TaWMo4 (Cmme)

This crystal was derived from WMo2 (Fmmm; itself made from Mo by substitution) by making a 2 + 2 superlattice of W and Ta (001) planes ({110} on the underlying cubic axes).

Method
Our DFT code relaxed the cell in r2SCAN, with our DFT code's soft PAW datasets, plane waves to 500 eV, Gaussian smearing of 0.1 eV. A copy was also relaxed with the machine-learned potential PET-MAD-S 1.6.

Computing times, on virtual CPUs of a shared Intel Xeon (Granite Rapids) server
Method | k-points | One run
r2SCAN (our DFT code) | 13×13×1 | 6.6 min on 1 CPU
r2SCAN (VASP) | 13×13×1 | not given
LAK (VASP) | 13×13×1 | not given
PET-MAD-S 1.6 | n/a | under 1 s on 1 CPU
One run is the wall time to compute the 12-atom cell from scratch, at fixed geometry with those k-points, plus any analysis of its bands, orbitals and charges, which differs between methods.

The density of states is a broadened average over interpolated bands, and can be 20% or more from the value at the Fermi level itself.

Structure
The crystal is orthorhombic (Cmme). Its primitive cell in extended XYZ format, in Å:
12
Lattice="0.927 -2.5966 0 -2.7572 0.0033 0 0 0 -26.8467" pbc="T T T"
Mo -0.915 -1.297 -22.399
Mo -0.915 -1.297 -8.961
Mo 0 0 -2.326
Mo 0 0 -15.612
Mo 0 0 -24.583
Mo 0 0 -11.174
Mo -0.915 -1.297 -4.523
Mo -0.915 -1.297 -17.809
Ta -0.915 -1.297 -0.032
Ta 0 0 -20.103
W -0.915 -1.297 -13.395
W 0 0 -6.74

Properties
Method | Formation energy (eV/atom) | Volume per atom (Å³) | Bulk modulus (GPa) | Density of states within 0.4 eV of E_F (states/eV per atom)
r2SCAN | −0.049 | 16.01 | n/a | 0.51
PET-MAD-S 1.6 | −0.035 | 16.13 | 185 | n/a

It has no band gap in r2SCAN, and the states at the Fermi level are mainly Mo d. The force field EAM disagrees on the bulk modulus, giving 262 GPa.

Stability
At 0 K, PET-MAD-S 1.6 finds no imaginary vibration in a supercell of 48 atoms.